Relaxed structures: Rb2MnS2

In Rb2MnS2, one Mn atom in 6 was replaced by Cu, Au or Bi. All runs used one cell of 30 atoms, in which the atoms and the lattice relaxed.

Cu substituting for Mn in Rb2MnS2 (Ibam), 1 in 6, spin-polarized, not the ground state, relaxed in r2SCAN:
{"group": "C2", "cell": {"a": 9.446, "b": 13.307, "c": 14.506, "beta": 103.51}, "sites": [["Cu", "2a", 0, 0.7501, 0], ["Mn", "2b", 0, 0.2505, 0.5], ["Mn", "4c", 0.1635, 0.7498, 0.8368], ["Mn", "4c", 0.1669, 0.2498, 0.3327], ["Rb", "4c", 0.0212, 0.1034, 0.1348], ["Rb", "4c", 0.0263, 0.9, 0.6389], ["Rb", "4c", 0.1385, 0.6016, 0.1894], ["Rb", "4c", 0.1463, 0.3981, 0.699], ["Rb", "4c", 0.189, 0.6015, 0.4686], ["Rb", "4c", 0.1963, 0.3954, 0.9699], ["S", "4c", 0.03, 0.8518, 0.1378], ["S", "4c", 0.042, 0.1517, 0.6461], ["S", "4c", 0.1282, 0.6501, 0.691], ["S", "4c", 0.1285, 0.3484, 0.1875], ["S", "4c", 0.1948, 0.6486, 0.9745], ["S", "4c", 0.2077, 0.3495, 0.4785]]}

Cu substituting for Mn in Rb2MnS2 (Ibam), 1 in 6, spin-polarized, not the ground state, relaxed in PBE:
{"group": "C2", "cell": {"a": 9.546, "b": 13.273, "c": 14.559, "beta": 102.18}, "sites": [["Cu", "2a", 0, 0.7507, 0], ["Mn", "2b", 0, 0.2506, 0.5], ["Mn", "4c", 0.1591, 0.7499, 0.8393], ["Mn", "4c", 0.1695, 0.2497, 0.3321], ["Rb", "4c", 0.0239, 0.8984, 0.639], ["Rb", "4c", 0.0259, 0.1024, 0.136], ["Rb", "4c", 0.1408, 0.3984, 0.6973], ["Rb", "4c", 0.1412, 0.6028, 0.1887], ["Rb", "4c", 0.1902, 0.6029, 0.4685], ["Rb", "4c", 0.196, 0.395, 0.9697], ["S", "4c", 0.037, 0.1527, 0.6448], ["S", "4c", 0.0388, 0.8476, 0.1431], ["S", "4c", 0.1258, 0.6531, 0.6916], ["S", "4c", 0.1339, 0.3465, 0.188], ["S", "4c", 0.2018, 0.6517, 0.9765], ["S", "4c", 0.2056, 0.3485, 0.477]]}

Au substituting for Mn in Rb2MnS2 (Ibam), 1 in 6, spin-polarized, not the ground state, relaxed in r2SCAN:
{"group": "C2", "cell": {"a": 10.04, "b": 13.033, "c": 14.522, "beta": 105.1}, "sites": [["Au", "2a", 0, 0.8365, 0], ["Mn", "2b", 0, 0.2562, 0.5], ["Mn", "4c", 0.16, 0.2526, 0.3374], ["Mn", "4c", 0.1748, 0.732, 0.8257], ["Rb", "4c", 0.0095, 0.0886, 0.1354], ["Rb", "4c", 0.0334, 0.9044, 0.6329], ["Rb", "4c", 0.1245, 0.6013, 0.1535], ["Rb", "4c", 0.1508, 0.4086, 0.7041], ["Rb", "4c", 0.1749, 0.3671, 0.9689], ["Rb", "4c", 0.1854, 0.6089, 0.4522], ["S", "4c", 0.0244, 0.8376, 0.1639], ["S", "4c", 0.0451, 0.1616, 0.6491], ["S", "4c", 0.1303, 0.3417, 0.1892], ["S", "4c", 0.1363, 0.659, 0.6684], ["S", "4c", 0.2004, 0.3525, 0.4827], ["S", "4c", 0.2255, 0.6178, 0.9546]]}

Au substituting for Mn in Rb2MnS2 (Ibam), 1 in 6, spin-polarized, not the ground state, relaxed in PBE:
{"group": "C2", "cell": {"a": 10.145, "b": 13.097, "c": 14.631, "beta": 105.03}, "sites": [["Au", "2a", 0, 0.8366, 0], ["Mn", "2b", 0, 0.2559, 0.5], ["Mn", "4c", 0.1579, 0.2527, 0.3369], ["Mn", "4c", 0.1782, 0.7311, 0.8257], ["Rb", "4c", 0.0094, 0.0885, 0.1357], ["Rb", "4c", 0.0393, 0.9051, 0.6354], ["Rb", "4c", 0.1192, 0.6017, 0.1501], ["Rb", "4c", 0.1538, 0.408, 0.702], ["Rb", "4c", 0.1752, 0.3667, 0.9702], ["Rb", "4c", 0.1833, 0.6108, 0.4524], ["S", "4c", 0.0181, 0.8367, 0.1629], ["S", "4c", 0.0445, 0.1633, 0.6479], ["S", "4c", 0.1289, 0.3399, 0.1896], ["S", "4c", 0.1404, 0.6603, 0.6693], ["S", "4c", 0.1975, 0.3513, 0.481], ["S", "4c", 0.2271, 0.618, 0.9533]]}

Bi substituting for Mn in Rb2MnS2 (Ibam), 1 in 6, spin-polarized, not the ground state, relaxed in r2SCAN:
{"group": "C2", "cell": {"a": 9.597, "b": 13.37, "c": 15.133, "beta": 105.66}, "sites": [["Bi", "2a", 0, 0.7274, 0], ["Mn", "2b", 0, 0.2597, 0.5], ["Mn", "4c", 0.155, 0.2552, 0.336], ["Mn", "4c", 0.1799, 0.748, 0.82], ["Rb", "4c", 0.0048, 0.1042, 0.8616], ["Rb", "4c", 0.0289, 0.9036, 0.6307], ["Rb", "4c", 0.1241, 0.5934, 0.22], ["Rb", "4c", 0.1598, 0.4048, 0.7002], ["Rb", "4c", 0.1912, 0.3876, 0.9792], ["Rb", "4c", 0.1932, 0.6084, 0.4751], ["S", "4c", 0.0048, 0.8581, 0.1528], ["S", "4c", 0.0489, 0.1581, 0.6412], ["S", "4c", 0.1073, 0.3447, 0.1896], ["S", "4c", 0.1319, 0.6589, 0.6745], ["S", "4c", 0.2012, 0.3582, 0.4753], ["S", "4c", 0.2098, 0.6233, 0.9413]]}

Bi substituting for Mn in Rb2MnS2 (Ibam), 1 in 6, spin-polarized, not the ground state, relaxed in PBE:
{"group": "C2", "cell": {"a": 9.671, "b": 13.433, "c": 15.222, "beta": 105.64}, "sites": [["Bi", "2a", 0, 0.7312, 0], ["Mn", "2b", 0, 0.2586, 0.5], ["Mn", "4c", 0.1542, 0.2546, 0.3359], ["Mn", "4c", 0.1815, 0.7481, 0.8205], ["Rb", "4c", 0.0027, 0.1044, 0.8611], ["Rb", "4c", 0.0316, 0.9024, 0.6313], ["Rb", "4c", 0.1219, 0.5941, 0.2192], ["Rb", "4c", 0.1597, 0.4026, 0.6992], ["Rb", "4c", 0.1894, 0.3898, 0.9801], ["Rb", "4c", 0.1937, 0.6079, 0.4763], ["S", "4c", 0.0013, 0.8581, 0.1536], ["S", "4c", 0.048, 0.1583, 0.6407], ["S", "4c", 0.1076, 0.3439, 0.1906], ["S", "4c", 0.1348, 0.6591, 0.6761], ["S", "4c", 0.1996, 0.3559, 0.4748], ["S", "4c", 0.2098, 0.626, 0.9418]]}
